Relaxed structures: Ga5P2As3

Films of Ga5P2As3 with (11-20) faces were cut to different thicknesses. Each has the bulk's composition, and bare surfaces. Indices refer to the conventional cell of the ordered crystal (R3m). On the cubic axes of the simpler crystal in which P and As aren't told apart, (11-20) is of the type {110}. The in-plane lattice was held at the bulk's, and all atoms relaxed.

Ga5P2As3 (R3m), relaxed in PBE (VASP):
{"group": "R3m", "cell": {"a": 3.995, "c": 48.926}, "sites": [["As", "3a", 0, 0, 0.0492], ["As", "3a", 0, 0, 0.25], ["As", "3a", 0, 0, 0.4507], ["Ga", "3a", 0, 0, 0.1992], ["Ga", "3a", 0, 0, 0.4], ["Ga", "3a", 0, 0, 0.6008], ["Ga", "3a", 0, 0, 0.8016], ["Ga", "3a", 0, 0, 0.9984], ["P", "3a", 0, 0, 0.6496], ["P", "3a", 0, 0, 0.8504]]}

The (11-20) surface of Ga5P2As3 (R3m), 4.0 Å film, relaxed in PBE (VASP):
20
Lattice="16.4677 -0.0008 0 -0.969 6.8516 0 0 0 15.0024" pbc="T T F"
As 10.786 0.152 6.193
As 4.017 1.566 6.205
As 13.716 2.959 6.198
P 6.928 4.276 6.388
P 0.151 5.693 6.385
Ga 12.94 0.833 7.189
Ga 6.168 2.209 7.22
Ga 15.863 3.619 7.21
Ga 9.028 4.912 7.236
Ga 2.253 6.322 7.229
Ga 16.348 0.194 7.79
Ga 9.513 1.486 7.767
Ga 2.738 2.896 7.774
Ga 12.455 4.259 7.813
Ga 5.683 5.634 7.784
P 7.413 0.85 8.615
P 0.635 2.267 8.617
As 10.302 3.578 8.809
As 3.533 4.992 8.798
As 13.232 6.385 8.803

The (11-20) surface of Ga5P2As3 (R3m), 6.0 Å film, relaxed in PBE (VASP):
30
Lattice="16.4677 -0.0008 0 -0.969 6.8516 0 0 0 16.9998" pbc="T T F"
As 10.579 0.367 6.216
As 3.86 1.751 6.22
As 13.597 3.121 6.213
P 6.767 4.43 6.364
P 0.003 5.822 6.36
Ga 12.922 0.834 6.822
Ga 9.008 4.926 6.848
Ga 2.244 6.32 6.845
Ga 6.181 2.208 6.901
Ga 15.912 3.591 6.896
P 7.38 0.875 8.501
Ga 9.784 1.155 8.501
P 0.638 2.259 8.499
Ga 3.041 2.542 8.499
As 10.308 3.605 8.5
Ga 12.808 3.901 8.5
As 3.528 4.998 8.5
Ga 6.014 5.32 8.5
As 13.227 6.372 8.499
Ga -0.751 6.708 8.498
Ga 6.177 2.209 10.098
Ga 15.912 3.591 10.102
Ga 12.924 0.834 10.178
Ga 9.008 4.925 10.152
Ga 2.243 6.32 10.153
P 6.767 4.43 10.637
P 0.002 5.822 10.637
As 10.582 0.366 10.785
As 3.857 1.751 10.78
As 13.598 3.12 10.787

The (11-20) surface of Ga5P2As3 (R3m), 8.0 Å film, relaxed in PBE (VASP):
40
Lattice="16.4677 -0.0008 0 -0.969 6.8516 0 0 0 18.9972" pbc="T T F"
As 10.595 0.357 6.159
As 3.868 1.736 6.174
As 13.59 3.129 6.167
P 6.745 4.433 6.386
P 0.01 5.824 6.383
Ga 12.893 0.886 6.901
Ga 8.963 4.976 6.941
Ga 6.133 2.237 7.01
Ga 15.853 3.631 7.003
Ga 2.226 6.359 6.952
Ga 9.727 1.236 8.339
Ga 2.96 2.62 8.336
Ga 12.704 3.996 8.342
Ga 5.951 5.387 8.431
Ga -0.807 6.78 8.418
P 7.354 0.916 8.544
P 0.589 2.309 8.546
As 13.189 6.428 8.548
As 10.241 3.658 8.551
As 3.484 5.038 8.572
As 10.726 0.233 10.446
As 3.968 1.612 10.424
As 13.674 3.002 10.449
P 6.869 4.342 10.453
P 0.105 5.735 10.451
Ga 6.436 1.961 10.567
Ga -0.322 3.354 10.578
Ga 13.189 0.571 10.655
Ga 9.243 4.662 10.659
Ga 2.476 6.045 10.661
Ga 16.338 0.205 11.994
Ga 2.71 2.933 12.045
Ga 5.648 5.663 11.987
Ga 9.447 1.55 12.057
Ga 12.408 4.312 12.096
P 7.229 1.007 12.611
P 0.495 2.398 12.614
As 10.111 3.783 12.838
As 3.383 5.161 12.823
As 13.105 6.554 12.83
